Computed properties of Sb8Se9 (R-3m)

The starting structure is that of Bi8Se9 (R-3m), with Bi replaced by Sb.

We optimised the atoms and lattice with plane-wave r2SCAN+D3(BJ) in VASP, keeping the symmetry. For comparison we relaxed it with rev-vdW-DF2 (VASP).

Computing times, on virtual CPUs of a shared Intel Xeon server
Method | k-points | One run
r2SCAN+D3(BJ) (VASP) | 6×6×6 | 3.5 min on 6 CPUs
rev-vdW-DF2 (VASP) | 6×6×6 | 2.5 min on 4 CPUs
HSE06 (VASP) | 3×3×3 | 8.1 min on 12 CPUs
One run is the wall time to compute the 17-atom cell from scratch, at fixed geometry with those k-points, plus any analysis of its bands, orbitals and charges, which differs between methods.

Property | Method and value
Formation energy (eV/atom) | r2SCAN+D3(BJ) gives −0.240, rev-vdW-DF2 gives −0.240
Volume per atom (Å³) | r2SCAN+D3(BJ) gives 27.58, rev-vdW-DF2 gives 27.55
Highest TO phonon at Γ (cm⁻¹) | rev-vdW-DF2 gives 197

It has no band gap in r2SCAN+D3(BJ).

At 0 K, rev-vdW-DF2 finds no imaginary vibration at the zone centre.

data_Sb8Se9
_symmetry_space_group_name_H-M 'R-3m'
_symmetry_Int_Tables_number 166
_cell_length_a 4.058
_cell_length_b 4.058
_cell_length_c 98.645
_cell_angle_alpha 90
_cell_angle_beta 90
_cell_angle_gamma 120
loop_
_atom_site_label
_atom_site_fract_x
_atom_site_fract_y
_atom_site_fract_z
Se1 0 0 0.5
Se2 0 0 0.4375
Se3 0 0 0.2635
Se4 0 0 0.201
Se5 0 0 0.0356
Sb1 0 0 0.3251
Sb2 0 0 0.3846
Sb3 0 0 0.1479
Sb4 0 0 0.0887